Relaxed structures: MgZn2Se2Te

In MgZn2Se2Te, every Zn atom was replaced by Mn, Cd or Hg. Each began in the structure of MgZn2Se2Te, and the atoms and the lattice relaxed within its symmetry.

MgZn2Se2Te (Imm2), relaxed in SCAN0 (VASP):
{"group": "Imm2", "cell": {"a": 4.135, "b": 12.544, "c": 5.887}, "sites": [["Mg", "2a", 0, 0, 0.9689], ["Se", "4d", 0, 0.1744, 0.7435], ["Te", "2b", 0, 0.5, 0.7711], ["Zn", "4d", 0, 0.3233, 0.0115]]}

MgMn2Se2Te (Imm2), spin-polarized, not the ground state, relaxed in PBEsol (our DFT code):
{"group": "Imm2", "cell": {"a": 4.276, "b": 12.735, "c": 5.959}, "sites": [["Mg", "2a", 0, 0, 0.9709], ["Mn", "4d", 0, 0.3231, 0.0147], ["Se", "4d", 0, 0.1721, 0.7424], ["Te", "2b", 0, 0.5, 0.7649]]}

MgMn2Se2Te (Imm2), spin-polarized, not the ground state, relaxed in r2SCAN (our DFT code):
{"group": "Imm2", "cell": {"a": 4.319, "b": 12.887, "c": 6.045}, "sites": [["Mg", "2a", 0, 0, 0.0279], ["Mn", "4d", 0, 0.3237, 0.9862], ["Se", "4d", 0, 0.1701, 0.254], ["Te", "2b", 0, 0.5, 0.2418]]}

MgMn2Se2Te (Imm2), spin-polarized, not the ground state, relaxed in r2SCAN+rVV10 (our DFT code):
{"group": "Imm2", "cell": {"a": 4.303, "b": 12.83, "c": 6.013}, "sites": [["Mg", "2a", 0, 0, 0.9718], ["Mn", "4d", 0, 0.3236, 0.0142], ["Se", "4d", 0, 0.1702, 0.7456], ["Te", "2b", 0, 0.5, 0.7586]]}

MgCd2Se2Te (Imm2), relaxed in HSE06 (our DFT code):
{"group": "Imm2", "cell": {"a": 4.414, "b": 13.196, "c": 6.231}, "sites": [["Cd", "4d", 0, 0.3269, 0.9887], ["Mg", "2a", 0, 0, 0.0255], ["Se", "4d", 0, 0.1656, 0.2455], ["Te", "2b", 0, 0.5, 0.2562]]}

MgCd2Se2Te (Imm2), relaxed in r2SCAN+rVV10 (our DFT code):
{"group": "Imm2", "cell": {"a": 4.39, "b": 13.117, "c": 6.19}, "sites": [["Cd", "4d", 0, 0.3266, 0.0115], ["Mg", "2a", 0, 0, 0.9742], ["Se", "4d", 0, 0.1655, 0.7543], ["Te", "2b", 0, 0.5, 0.7442]]}

MgHg2Se2Te (Imm2), relaxed in HSE06 (our DFT code):
{"group": "Imm2", "cell": {"a": 4.434, "b": 13.227, "c": 6.239}, "sites": [["Hg", "4d", 0, 0.3291, 0.0108], ["Mg", "2a", 0, 0, 0.9741], ["Se", "4d", 0, 0.1657, 0.7562], ["Te", "2b", 0, 0.5, 0.742]]}

MgHg2Se2Te (Imm2), relaxed in r2SCAN+rVV10 (our DFT code):
{"group": "Imm2", "cell": {"a": 4.419, "b": 13.156, "c": 6.201}, "sites": [["Hg", "4d", 0, 0.3289, 0.0114], ["Mg", "2a", 0, 0, 0.9739], ["Se", "4d", 0, 0.1655, 0.7563], ["Te", "2b", 0, 0.5, 0.7408]]}

MgHg2Se2Te (Imm2), relaxed in SCAN0 (VASP):
{"group": "Imm2", "cell": {"a": 4.387, "b": 13.11, "c": 6.188}, "sites": [["Hg", "4d", 0, 0.3305, 0.0101], ["Mg", "2a", 0, 0, 0.9725], ["Se", "4d", 0, 0.1661, 0.7573], ["Te", "2b", 0, 0.5, 0.7427]]}

MgMn2Se2Te (Imm2), held on the lattice of MgZn2Se2Te, spin-polarized, relaxed in HSE06 (our DFT code):
{"group": "Imm2", "cell": {"a": 4.179, "b": 12.683, "c": 5.931}, "sites": [["Mg", "2a", 0, 0, 0.0295], ["Mn", "4d", 0, 0.3239, 0.9879], ["Se", "4d", 0, 0.169, 0.2513], ["Te", "2b", 0, 0.5, 0.2423]]}

MgMn2Se2Te (Imm2), held on the lattice of MgZn2Se2Te, spin-polarized, relaxed in PBEsol (our DFT code):
{"group": "Imm2", "cell": {"a": 4.132, "b": 12.589, "c": 5.875}, "sites": [["Mg", "2a", 0, 0, 0.9678], ["Mn", "4d", 0, 0.3232, 0.0124], ["Se", "4d", 0, 0.1718, 0.7451], ["Te", "2b", 0, 0.5, 0.7674]]}

MgMn2Se2Te (Imm2), held on the lattice of MgZn2Se2Te, spin-polarized, relaxed in r2SCAN (our DFT code):
{"group": "Imm2", "cell": {"a": 4.163, "b": 12.642, "c": 5.904}, "sites": [["Mg", "2a", 0, 0, 0.9695], ["Mn", "4d", 0, 0.3237, 0.0123], ["Se", "4d", 0, 0.1698, 0.7477], ["Te", "2b", 0, 0.5, 0.7605]]}

MgMn2Se2Te (Imm2), held on the lattice of MgZn2Se2Te, spin-polarized, relaxed in r2SCAN+rVV10 (our DFT code):
{"group": "Imm2", "cell": {"a": 4.143, "b": 12.593, "c": 5.877}, "sites": [["Mg", "2a", 0, 0, 0.9691], ["Mn", "4d", 0, 0.3236, 0.0123], ["Se", "4d", 0, 0.1699, 0.7477], ["Te", "2b", 0, 0.5, 0.7609]]}
